Relaxed structures: ZnAl2O4

One point defect at a time was put into ZnAl2O4: O vacancy; Zn vacancy; Al-on-Zn antisite. The perfect cell has 28 atoms. Its lattice was held, and the atoms relaxed.

A neutral O vacancy in ZnAl2O4 (Fd-3m), 28-atom cell, relaxed in PBE (VASP):
27
Lattice="-2.8911 2.8911 4.0887 -2.8911 2.8911 -4.0887 -5.7822 -5.7822 0" pbc="T T T"
O -2.898 1.697 -3.136
Zn -2.894 0.024 -2.026
O -7.044 -2.89 -1.152
O -4.525 2.915 -1.106
Al -5.778 -1.427 -1.012
Al -5.817 1.446 -1.01
O -7.075 -0.005 -0.924
O -4.5 0.023 -0.89
O -1.274 0.073 -0.839
Zn -8.653 -2.901 -0.021
Zn -2.909 -2.899 0.007
O -5.777 -1.302 0.911
O -5.789 1.293 0.919
Al -10.062 -0.003 1.01
Al -7.213 -0.017 0.999
Al -4.363 -0.008 1.047
O -8.667 -1.289 1.129
Al -1.491 0.015 1.065
O -8.655 1.28 1.145
O -2.897 -1.265 1.155
O -2.914 1.304 1.172
Zn -5.752 -3.274 1.752
O -7.388 0.014 2.936
Al -8.638 -1.427 3.024
O -4.174 0.036 2.976
Al -2.896 1.483 3.096
O -7.406 -2.848 3.223

A neutral Al-on-Zn antisite in ZnAl2O4 (Fd-3m), 28-atom cell, relaxed in PBE (VASP):
{"group": "P-4m2", "cell": {"a": 5.782, "c": 8.177}, "sites": [["Al", "1d", 0, 0, 0.5], ["Al", "4j", 0, 0.2492, 0.1247], ["Al", "4k", 0.2534, 0.5, 0.3776], ["O", "4j", 0, 0.2195, 0.8893], ["O", "4j", 0, 0.2631, 0.3738], ["O", "4k", 0.2156, 0.5, 0.1484], ["O", "4k", 0.2786, 0.5, 0.6097], ["Zn", "1b", 0.5, 0.5, 0], ["Zn", "2g", 0, 0.5, 0.7526]]}
